Relaxed structures: Ni5Cu7

In Ni5Cu7, one Ni atom in 15 (next to 10 Cu and 2 Ni) was replaced by Ag or Pt. All runs used one cell of 36 atoms, in which the atoms and the lattice relaxed.

Ni5Cu7 (C2/m), relaxed in r2SCAN:
{"group": "C2/m", "cell": {"a": 10.569, "b": 3.533, "c": 7.872, "beta": 116.62}, "sites": [["Cu", "2d", 0, 0.5, 0.5], ["Cu", "4i", 0.0833, 0, 0.7477], ["Cu", "4i", 0.084, 0.5, 0.2501], ["Cu", "4i", 0.1666, 0.5, 0.0002], ["Ni", "2a", 0, 0, 0], ["Ni", "4i", 0.1703, 0, 0.5022], ["Ni", "4i", 0.2483, 0, 0.2522]]}

Ni5Cu7 (C2/m), relaxed in PBEsol:
{"group": "C2/m", "cell": {"a": 10.54, "b": 3.522, "c": 7.85, "beta": 116.62}, "sites": [["Cu", "2d", 0, 0.5, 0.5], ["Cu", "4i", 0.0833, 0, 0.7478], ["Cu", "4i", 0.084, 0.5, 0.2502], ["Cu", "4i", 0.1666, 0.5, 0.0002], ["Ni", "2a", 0, 0, 0], ["Ni", "4i", 0.1701, 0, 0.5021], ["Ni", "4i", 0.2484, 0, 0.2522]]}

Ag substituting for Ni (next to 10 Cu and 2 Ni) in Ni5Cu7 (C2/m), 1 in 15, relaxed in r2SCAN:
{"group": "C2/m", "cell": {"a": 10.643, "b": 10.667, "c": 7.905, "beta": 116.59}, "sites": [["Ag", "2a", 0, 0, 0], ["Cu", "2d", 0, 0.5, 0.5], ["Cu", "4h", 0, 0.1675, 0.5], ["Cu", "4i", 0.0842, 0.5, 0.2505], ["Cu", "4i", 0.0853, 0, 0.7404], ["Cu", "4i", 0.1666, 0.5, 0.0007], ["Cu", "8j", 0.0825, 0.3335, 0.747], ["Cu", "8j", 0.0864, 0.1707, 0.2561], ["Cu", "8j", 0.1698, 0.17, 0.0002], ["Ni", "4g", 0, 0.3331, 0], ["Ni", "4i", 0.1705, 0, 0.4987], ["Ni", "4i", 0.244, 0.5, 0.7415], ["Ni", "8j", 0.1699, 0.3336, 0.5028], ["Ni", "8j", 0.2486, 0.334, 0.2541]]}

Ag substituting for Ni (next to 10 Cu and 2 Ni) in Ni5Cu7 (C2/m), 1 in 15, relaxed in PBEsol:
{"group": "C2/m", "cell": {"a": 10.609, "b": 10.632, "c": 7.882, "beta": 116.59}, "sites": [["Ag", "2a", 0, 0, 0], ["Cu", "2d", 0, 0.5, 0.5], ["Cu", "4h", 0, 0.1675, 0.5], ["Cu", "4i", 0.0842, 0.5, 0.2505], ["Cu", "4i", 0.0852, 0, 0.7409], ["Cu", "4i", 0.1666, 0.5, 0.0006], ["Cu", "8j", 0.0826, 0.3335, 0.7471], ["Cu", "8j", 0.0863, 0.1705, 0.2558], ["Cu", "8j", 0.1697, 0.1699, 0.0002], ["Ni", "4g", 0, 0.3331, 0], ["Ni", "4i", 0.1703, 0, 0.4989], ["Ni", "4i", 0.2443, 0.5, 0.7419], ["Ni", "8j", 0.1697, 0.3336, 0.5027], ["Ni", "8j", 0.2487, 0.334, 0.2539]]}

Pt substituting for Ni (next to 10 Cu and 2 Ni) in Ni5Cu7 (C2/m), 1 in 15, spin-polarized, relaxed in r2SCAN:
{"group": "C2/m", "cell": {"a": 10.667, "b": 10.606, "c": 7.942, "beta": 116.66}, "sites": [["Cu", "2d", 0, 0.5, 0.5], ["Cu", "4h", 0, 0.1676, 0.5], ["Cu", "4i", 0.0835, 0.5, 0.25], ["Cu", "4i", 0.0843, 0, 0.7423], ["Cu", "4i", 0.1664, 0.5, 0.0011], ["Cu", "8j", 0.0827, 0.334, 0.7474], ["Cu", "8j", 0.0852, 0.1702, 0.2549], ["Cu", "8j", 0.1694, 0.1697, 0.0004], ["Ni", "4g", 0, 0.3342, 0], ["Ni", "4i", 0.1717, 0, 0.5032], ["Ni", "4i", 0.2468, 0.5, 0.7423], ["Ni", "8j", 0.1706, 0.3336, 0.5037], ["Ni", "8j", 0.249, 0.3338, 0.2545], ["Pt", "2a", 0, 0, 0]]}

Pt substituting for Ni (next to 10 Cu and 2 Ni) in Ni5Cu7 (C2/m), 1 in 15, spin-polarized, relaxed in PBEsol:
{"group": "C2/m", "cell": {"a": 10.59, "b": 10.624, "c": 7.888, "beta": 116.59}, "sites": [["Cu", "2d", 0, 0.5, 0.5], ["Cu", "4h", 0, 0.1675, 0.5], ["Cu", "4i", 0.084, 0.5, 0.2504], ["Cu", "4i", 0.0847, 0, 0.7422], ["Cu", "4i", 0.1663, 0.5, 0.0008], ["Cu", "8j", 0.0829, 0.3339, 0.7472], ["Cu", "8j", 0.0857, 0.17, 0.2549], ["Cu", "8j", 0.1692, 0.1695, 0.0001], ["Ni", "4g", 0, 0.3341, 0], ["Ni", "4i", 0.1708, 0, 0.5015], ["Ni", "4i", 0.2471, 0.5, 0.7433], ["Ni", "8j", 0.1696, 0.3336, 0.5023], ["Ni", "8j", 0.2487, 0.3337, 0.2537], ["Pt", "2a", 0, 0, 0]]}
